Relaxed structures: GaAs

One point defect at a time was put into GaAs: As vacancy; H interstitial; Li interstitial. The perfect cell has 32 atoms. Its lattice was held, and the atoms relaxed.

A neutral As vacancy in GaAs (F-43m), 32-atom cell, spin-polarized, relaxed in r2SCAN (VASP):
{"group": "I-43m", "cell": {"a": 11.339}, "sites": [["As", "6b", 0, 0, 0.5], ["As", "24g", 0, 0.2472, 0.2472], ["Ga", "8c", 0.1146, 0.1146, 0.8854], ["Ga", "24g", 0.1258, 0.3737, 0.6263]]}

A neutral H interstitial in GaAs (F-43m), 32-atom cell, spin-polarized, relaxed in r2SCAN (VASP):
33
Lattice="5.6694 5.6694 5.6694 5.6694 -5.6694 5.6694 5.6694 -5.6694 -5.6694" pbc="T T T"
Ga 5.487 -3.018 -2.652
As 7.11 -4.288 -1.38
As 4.216 -1.393 -1.382
Ga 8.511 -8.487 -0.009
Ga 5.684 -5.68 0.011
Ga 2.825 -2.818 0.01
Ga 8.513 -2.818 -0.007
As 7.102 -7.077 1.408
As 4.306 -4.197 1.403
As 9.933 -4.239 1.407
As 1.427 -1.402 1.408
As 7.096 -1.408 1.402
As 9.884 1.381 1.394
H 12.119 -7.729 2.054
Ga 8.509 -5.66 2.82
Ga 5.702 -2.804 2.824
Ga 11.371 -2.826 2.802
Ga 2.842 0.006 2.82
Ga 8.493 -0.011 2.82
As 7.097 -4.239 4.24
As 12.766 -4.239 4.24
As 4.266 -1.407 4.238
As 9.978 -1.403 4.195
As 7.101 1.472 4.198
Ga 8.597 -2.845 5.576
Ga 5.656 0.092 5.578
Ga 5.684 -5.663 5.662
Ga 11.354 -5.66 5.664
As 7.425 -1.079 6.748
As 9.933 -4.239 7.077
Ga 11.349 -2.804 8.472
Ga 8.595 0.092 8.517
As 9.935 -1.407 9.908

A neutral H interstitial in GaAs (F-43m), 32-atom cell, spin-polarized, relaxed in PBEsol (GPAW) (doubtful):
33
Lattice="5.6897 5.6897 5.6897 5.6897 -5.6897 5.6897 5.6897 -5.6897 -5.6897" pbc="T T T"
Ga 5.459 -3.075 -2.614
As 7.157 -4.302 -1.388
Ga 8.537 -8.509 -0.016
Ga 5.705 -5.696 0.007
Ga 2.838 -2.829 0.007
Ga 8.551 -2.819 -0.003
As 7.128 -7.101 1.411
As 4.318 -4.217 1.399
As 9.972 -4.247 1.413
As 1.433 -1.406 1.411
As 7.123 -1.411 1.406
H 12.169 -7.746 2.056
Ga 8.537 -5.673 2.819
Ga 5.719 -2.815 2.828
Ga 11.409 -2.828 2.815
Ga 2.861 0.003 2.819
Ga 8.528 -0.007 2.829
As 7.122 -4.252 4.247
As 4.282 -1.413 4.247
As 10.008 -1.399 4.216
As 7.136 1.473 4.217
As 9.922 -7.067 4.302
As 12.811 -4.247 4.252
Ga 8.63 -2.867 5.594
Ga 5.667 0.096 5.594
Ga 5.715 -5.687 5.673
Ga 11.405 -5.673 5.687
As 7.411 -1.124 6.814
As 9.977 -4.252 7.103
As 15.612 -4.302 7.067
Ga 11.396 -2.815 8.505
Ga 8.63 0.096 8.557
As 9.977 -1.413 9.942

A neutral Li interstitial in GaAs (F-43m), 32-atom cell, relaxed in r2SCAN (VASP):
{"group": "I-43m", "cell": {"a": 11.339}, "sites": [["As", "8c", 0.1274, 0.1274, 0.8726], ["As", "24g", 0.1239, 0.3748, 0.6252], ["Ga", "8c", 0.2469, 0.2469, 0.2469], ["Ga", "12d", 0, 0.25, 0.5], ["Ga", "12e", 0, 0, 0.2539], ["Li", "2a", 0, 0, 0]]}

A neutral Li interstitial in GaAs (F-43m), 32-atom cell, relaxed in PBEsol (GPAW):
{"group": "I-43m", "cell": {"a": 11.379}, "sites": [["As", "8c", 0.1276, 0.1276, 0.8724], ["As", "24g", 0.1238, 0.3749, 0.6251], ["Ga", "8c", 0.2466, 0.2466, 0.2466], ["Ga", "12d", 0, 0.25, 0.5], ["Ga", "12e", 0, 0, 0.2535], ["Li", "2a", 0, 0, 0]]}
